Relaxed structures: CdTe

Hydrostatic pressure was applied to CdTe. The atoms and the lattice relaxed at each pressure.

CdTe (P63mc), at 0.5 GPa, relaxed in PBEsol (Quantum ESPRESSO):
{"group": "P6_3mc", "cell": {"a": 4.573, "c": 7.502}, "sites": [["Cd", "2b", "1/3", "2/3", 0.0004], ["Te", "2b", "1/3", "2/3", 0.3746]]}

CdTe (P63mc), at 1 GPa, relaxed in PBEsol (Quantum ESPRESSO):
{"group": "P6_3mc", "cell": {"a": 4.556, "c": 7.476}, "sites": [["Cd", "2b", "1/3", "2/3", 0.0004], ["Te", "2b", "1/3", "2/3", 0.3746]]}

CdTe (P63mc), at 1.5 GPa, relaxed in PBEsol (Quantum ESPRESSO):
{"group": "P6_3mc", "cell": {"a": 4.539, "c": 7.452}, "sites": [["Cd", "2b", "1/3", "2/3", 0.0005], ["Te", "2b", "1/3", "2/3", 0.3745]]}

CdTe (P63mc), at 2 GPa, relaxed in PBEsol (Quantum ESPRESSO):
{"group": "P6_3mc", "cell": {"a": 4.523, "c": 7.429}, "sites": [["Cd", "2b", "1/3", "2/3", 0.0006], ["Te", "2b", "1/3", "2/3", 0.3744]]}
